Relaxed structures: Mg3S2Se

In strained Mg3S2Se, one S atom in 8 was replaced by As or Br. All runs used one cell of 24 atoms, in which the atoms and the lattice normal to the strained plane relaxed.

Mg3S2Se (C2/m), under +2% of biaxial strain in the (11-20) plane ({110} on the underlying cubic axes), relaxed in LDA (VASP):
{"group": "C2/m", "cell": {"a": 6.523, "b": 3.653, "c": 9.226, "beta": 90.0}, "sites": [["Mg", "2a", 0, 0, 0], ["Mg", "4i", 0.168, 0.5, 0.6755], ["S", "4i", 0.166, 0.5, 0.1623], ["Se", "2c", 0, 0, 0.5]]}

As substituting for S in Mg3S2Se (C2/m), under +2% of biaxial strain in the (11-20) plane ({110} on the underlying cubic axes), 1 in 8, relaxed in LDA (VASP):
24
Lattice="0 0 7.3158 0 -6.5227 3.6579 9.2259 0 -3.6579" pbc="T T T"
Mg 6.202 -1.123 -1.829
Mg 6.183 -4.33 -0.014
S 7.73 -2.181 -0.001
Mg 0.051 -0.022 -0.007
Se 4.59 -0.009 0.022
As 7.713 -5.442 1.829
Se 4.608 -3.221 1.829
S 1.509 -1.116 1.829
Mg 6.27 -1.089 1.829
S 1.53 -4.336 3.638
Mg 2.981 -2.17 3.639
Se 4.59 -0.009 3.636
Mg 6.183 -4.33 3.672
S 7.73 -2.181 3.659
Mg 0.051 -0.022 3.665
Mg 2.952 -5.439 5.487
S 7.727 -5.44 5.487
Se 4.591 -3.258 5.487
Mg 9.219 -3.267 5.487
Mg 0.037 -3.246 5.487
S 1.51 -1.086 5.487
S 1.53 -4.336 7.336
Mg 2.981 -2.17 7.335
Mg 3.015 -5.407 9.145

Br substituting for S in Mg3S2Se (C2/m), under +2% of biaxial strain in the (11-20) plane ({110} on the underlying cubic axes), 1 in 8, relaxed in LDA (VASP):
24
Lattice="0 0 7.412 0 -6.5227 3.706 9.2259 0 -3.706" pbc="T T T"
S 7.73 -2.176 -0.001
Mg 2.997 -2.167 0.066
Mg 3.038 -5.395 1.853
Br 7.728 -5.437 1.853
Se 4.652 -3.265 1.853
S 1.467 -1.08 1.853
Mg 6.247 -1.082 1.853
Mg 2.997 -2.167 3.64
Se 4.631 -6.518 3.707
S 1.482 -4.354 3.705
S 7.73 -2.176 3.707
Mg 6.136 -4.29 3.828
Mg 0.096 -0.057 3.822
Mg 2.949 -5.471 5.559
S 7.728 -5.437 5.559
Se 4.503 -3.266 5.559
Mg 9.217 -3.273 5.559
Mg 0.114 -3.131 5.559
Mg 6.12 -1.23 5.559
S 1.581 -1.082 5.559
Mg 6.136 -4.29 7.29
Mg 0.096 -0.057 7.296
Se 4.631 -6.518 7.411
S 1.482 -4.354 7.413
